Trigonal CrVSb2 from first principles

CrVSb2 was derived from MnVAs2 (P-3m1; itself made from CrAs by substitution) by replacing Mn by Cr, then replacing As by Sb.

Structure relaxed by PBEsol in the program GPAW. Relaxed separately: the machine-learned potential PET-OMat-S.

Computing times, on virtual CPUs of a shared server
Method | k-points | One run
PBEsol (GPAW) | 12×12×6 | 2.1 min on 6 CPUs
PET-OMat-S | n/a | under 1 s on 1 CPU
One run is the wall time to compute the 4-atom cell from scratch, at fixed geometry with those k-points, plus any analysis of its bands, orbitals and charges, which differs between methods.

A machine-learned potential finds that this structure, once disturbed, distorts and gains at least 7 meV per atom. The density of states is a broadened average over interpolated bands, and can be 20% or more from the value at the Fermi level itself. The Fermi velocity is from interpolated bands, which at times puts it 10 to 20% too low. The spins were started parallel, and another order may lie lower.

The crystal is trigonal (P-3m1). Its primitive cell in extended XYZ format, in Å:
4
Lattice="3.888 0 0 -1.944 3.3671 0 0 0 5.9493" pbc="T T T"
V 0 0 2.975
Cr 0 0 0
Sb 0 2.245 1.445
Sb 1.944 1.122 4.504

Formation energy (eV/atom): PET-OMat-S gives 0.066
Spin moment per atom (μB): PBEsol gives 1.00
Volume per atom (Å³): PBEsol gives 19.47, PET-OMat-S gives 20.90
Bulk modulus (GPa): PET-OMat-S gives 65
Density of states at E_F (states/eV per atom): PBEsol gives 0.89
Mean Fermi velocity (10⁵ m/s): PBEsol gives 2.5

It has no band gap in PBEsol, and the states at the Fermi level are mainly V d and Cr d. Local-orbital PBE in the program CP2K has no result, as it didn't converge within the allowed steps.

At 0 K, PET-OMat-S finds it unstable, with imaginary vibration in a supercell of 32 atoms (down to 49i cm⁻¹).